Relaxed structures: Si6C

One point defect at a time was put into Si6C: C vacancy (1-fold site); Si vacancy (site 10 of 12); Si vacancy (site 11 of 12). The perfect cell has 42 atoms. Its lattice was held, and the atoms relaxed.

Si6C (R3m), relaxed in r2SCAN:
{"group": "R3m", "cell": {"a": 3.641, "c": 63.278}, "sites": [["C", "3a", 0, 0, 0.6786], ["C", "3a", 0, 0, 0.8198], ["Si", "3a", 0, 0, 0.0717], ["Si", "3a", 0, 0, 0.1086], ["Si", "3a", 0, 0, 0.2128], ["Si", "3a", 0, 0, 0.2499], ["Si", "3a", 0, 0, 0.3541], ["Si", "3a", 0, 0, 0.3911], ["Si", "3a", 0, 0, 0.4953], ["Si", "3a", 0, 0, 0.5323], ["Si", "3a", 0, 0, 0.6483], ["Si", "3a", 0, 0, 0.7895], ["Si", "3a", 0, 0, 0.9305], ["Si", "3a", 0, 0, 0.9674]]}

A neutral Si vacancy (site 10 of 12) in Si6C (R3m), 42-atom cell, relaxed in r2SCAN:
41
Lattice="0 6.3071 0 5.4621 3.1536 0 -1.8207 -1.0512 -21.0928" pbc="T T T"
C 0.508 6.016 -20.348
C 3.643 6.893 -20.348
C 1.556 3.001 -20.162
Si -0.049 4.26 -19.748
Si 1.844 7.288 -19.748
Si 2.916 3.786 -18.97
Si 1.72 1.019 -17.404
Si -0.078 4.133 -17.404
Si 3.617 2.44 -16.809
Si 2.101 5.066 -16.809
Si -0.385 1.88 -16.641
Si 3.645 2.153 -14.412
Si 1.866 5.234 -14.412
Si -0.001 2.102 -14.338
Si 1.839 3.164 -13.408
Si 0.027 6.299 -13.433
Si 3.648 6.334 -13.433
C 1.826 3.157 -11.486
C 0.037 6.283 -11.502
C 3.639 6.351 -11.502
Si 0.015 4.23 -10.912
Si 3.646 4.207 -10.921
Si 1.85 7.359 -10.912
Si 0.024 4.229 -8.54
Si 3.665 4.218 -8.54
Si 1.853 7.367 -8.54
Si 0.033 2.121 -7.66
Si 3.666 2.119 -7.623
Si 1.847 5.269 -7.623
Si 0.049 2.13 -5.296
Si 3.674 2.123 -5.243
Si 1.855 5.274 -5.243
Si 0.033 0.047 -4.357
Si 3.699 6.312 -4.357
Si 1.849 3.17 -4.325
Si 0.025 0.058 -1.989
Si 1.861 3.177 -1.95
Si 3.704 6.3 -1.989
Si 3.661 4.216 -0.95
Si 0.023 4.258 -1.016
Si 1.878 7.352 -1.016

A neutral Si vacancy (site 10 of 12) in Si6C (R3m), 42-atom cell, relaxed in PBEsol:
41
Lattice="0 6.2688 0 5.429 3.1344 0 -1.8097 -1.0448 -21.1207" pbc="T T T"
C 0.509 5.987 -20.347
C 3.63 6.85 -20.347
C 1.542 2.98 -20.181
Si -0.036 4.234 -19.757
Si 1.839 7.255 -19.757
Si 2.931 3.782 -19.037
Si 1.72 1.025 -17.405
Si -0.062 4.112 -17.405
Si 3.605 2.481 -16.831
Si 2.141 5.016 -16.831
Si -0.438 1.837 -16.692
Si -0.007 2.085 -14.39
Si 3.623 2.135 -14.446
Si 1.851 5.205 -14.446
Si 1.823 3.142 -13.425
Si 0.023 6.262 -13.442
Si 3.625 6.292 -13.442
C 1.806 3.133 -11.503
C 0.035 6.25 -11.515
C 3.621 6.309 -11.515
Si 3.625 4.182 -10.959
Si 0.012 4.199 -10.944
Si 1.833 7.314 -10.944
Si 0.021 4.205 -8.572
Si 3.637 4.189 -8.576
Si 1.842 7.319 -8.572
Si 0.03 2.107 -7.679
Si 3.64 2.105 -7.629
Si 1.833 5.235 -7.629
Si 0.048 2.117 -5.323
Si 3.651 2.11 -5.254
Si 1.843 5.242 -5.254
Si 0.032 0.052 -4.35
Si 1.832 3.147 -4.32
Si 3.68 6.27 -4.35
Si 0.021 0.054 -1.986
Si 1.837 3.15 -1.953
Si 3.677 6.259 -1.986
Si 0.019 4.23 -0.986
Si 1.863 7.304 -0.986
Si 3.63 4.185 -0.935

A neutral Si vacancy (site 11 of 12) in Si6C (R3m), 42-atom cell, relaxed in r2SCAN:
41
Lattice="0 6.3071 0 5.4621 3.1536 0 -1.8207 -1.0512 -21.0928" pbc="T T T"
C -0.197 -0.114 -20.36
C 2.051 3.201 -20.229
C -1.664 3.329 -20.229
Si 3.759 4.094 -19.702
Si -0.037 4.362 -19.702
Si 2.305 1.331 -19.483
Si -1.475 0.75 -17.377
Si -0.088 4.655 -17.377
Si 2.316 1.337 -16.961
Si 0.109 2.319 -16.594
Si 2.063 5.242 -16.594
Si 3.393 1.959 -14.589
Si -0.147 2.064 -14.288
Si 1.714 5.148 -14.288
Si -0.211 -0.122 -13.549
Si 1.721 3.035 -13.384
Si 3.489 6.28 -13.384
C -0.213 -0.123 -11.585
C 1.761 3.069 -11.471
C 3.539 6.297 -11.471
Si 1.775 1.025 -10.922
Si 3.537 4.085 -10.929
Si -0.156 4.174 -10.929
Si 1.745 1.007 -8.553
Si -0.068 4.18 -8.557
Si 3.586 4.158 -8.557
Si -0.062 2.079 -7.656
Si 1.769 5.214 -7.656
Si 3.568 2.06 -7.649
Si -0.015 2.108 -5.283
Si 3.6 2.079 -5.281
Si 1.818 5.24 -5.283
Si -0.024 -0.014 -4.433
Si 1.807 3.152 -4.345
Si 3.633 6.296 -4.345
Si 0.027 0.016 -2.093
Si 1.863 3.191 -1.969
Si 3.695 6.325 -1.969
Si 1.84 1.062 -1.11
Si 3.728 4.215 -1.039
Si 0.052 4.274 -1.039

A neutral Si vacancy (site 11 of 12) in Si6C (R3m), 42-atom cell, relaxed in PBEsol:
41
Lattice="0 6.2688 0 5.429 3.1344 0 -1.8097 -1.0448 -21.1207" pbc="T T T"
C 0.001 0 -20.289
C 1.842 3.136 -20.267
C 3.637 6.296 -20.267
Si 1.877 1.084 -19.667
Si 3.647 4.128 -19.685
Si -0.031 4.229 -19.685
Si 2.154 1.244 -17.288
Si 3.714 3.705 -17.338
Si -0.363 4.499 -17.338
Si -0.009 2.16 -16.654
Si 1.866 5.182 -16.654
Si 3.578 2.066 -14.655
Si -0.027 2.088 -14.31
Si 1.795 5.201 -14.31
Si -0.106 -0.061 -13.432
Si 1.868 3.069 -13.399
Si 3.592 6.352 -13.399
C -0.044 -0.025 -11.503
C 1.815 3.11 -11.48
C 3.601 6.285 -11.48
Si 1.809 1.045 -10.936
Si 3.604 4.15 -10.937
Si -0.033 4.18 -10.937
Si 1.799 1.038 -8.571
Si -0.009 4.176 -8.571
Si 3.612 4.173 -8.571
Si -0.008 2.086 -7.653
Si 3.61 2.084 -7.651
Si 1.802 5.219 -7.653
Si 0.001 2.089 -5.296
Si 3.619 2.089 -5.293
Si 1.81 5.226 -5.296
Si 0 0 -4.368
Si 1.81 3.137 -4.371
Si 3.622 6.268 -4.371
Si 0.01 0.006 -2.016
Si 1.82 3.146 -2.022
Si 3.634 6.272 -2.022
Si 1.829 1.056 -1.066
Si 0.011 4.183 -1.049
Si 3.628 4.187 -1.049
